Trigonal BaTiSe3 from first principles

BaTiSe3 was modelled from BaTiS3 (P3m1; itself made from La2O3 by substitution) by replacing S by Se.

How was it computed?
Structure relaxed by r2SCAN in the program VASP. Also run on that structure: the hybrid HSE06 (PySCF). Relaxed separately: PBEsol (VASP) and the machine-learned potential SevenNet-l3i5.

Computing times, on virtual CPUs of a shared Intel Xeon server
Method | k-points | One run
r2SCAN (VASP) | 7×7×4 | not given
PBEsol (VASP) | 7×7×4 | not given
LAK (VASP) | 7×7×4 | not given
HSE06 (PySCF) | 4×4×2 | 2.5 h on 1 CPU
SevenNet-l3i5 | n/a | under 1 s on 1 CPU
One run is the wall time to compute the 5-atom cell from scratch, at fixed geometry with those k-points, plus any analysis of its bands, orbitals and charges, which differs between methods.

The HSE06 k-mesh misses a band edge, which was reached by a step of 0.41 eV along the r2SCAN bands.

Where are the atoms?
The crystal is trigonal (P3m1). Its primitive cell in POSCAR format:
BaTiSe3
1.0
4.5786 0 0
-2.2893 3.9652 0
0 0 7.5042
Se Ti Ba
3 1 1
Direct
0 0 0.2758
0.6667 0.3333 0.5798
0.3333 0.6667 0.0736
0.6667 0.3333 0.2582
0 0 0.8126

Ba has 7 Se at 3.17 to 3.48 Å; Ti has 7 Se at 2.41 to 2.98 Å.

What does the calculation predict?
Property | r2SCAN | HSE06 | PBEsol | SevenNet-l3i5
Band gap (eV) | 0.66 | 1.13 | 0.50 | n/a
Formation energy (eV/atom) | −1.411 | n/a | −1.242 | −1.222
Volume per atom (Å³) | 27.25 | n/a | 26.12 | 27.54
Bulk modulus (GPa) | n/a | n/a | 56 | 48
Harmonic-mean electron mass (m_e) | 0.936 | n/a | 0.698 | n/a
Harmonic-mean hole mass (m_e) | 0.84 | n/a | 0.82 | n/a
Shear modulus (GPa) | n/a | n/a | 20 | 10
Debye temperature from elasticity (K) | n/a | n/a | 219 | 154

In r2SCAN the gap is indirect; the valence edge is mainly Se p and Ti d; the conduction edge is mainly Ti d.

What is known of its stability?
At 0 K, PBEsol finds no imaginary vibration at the zone centre, though SevenNet-l3i5 finds it unstable, with imaginary vibration in a supercell of 40 atoms (down to 31i cm⁻¹).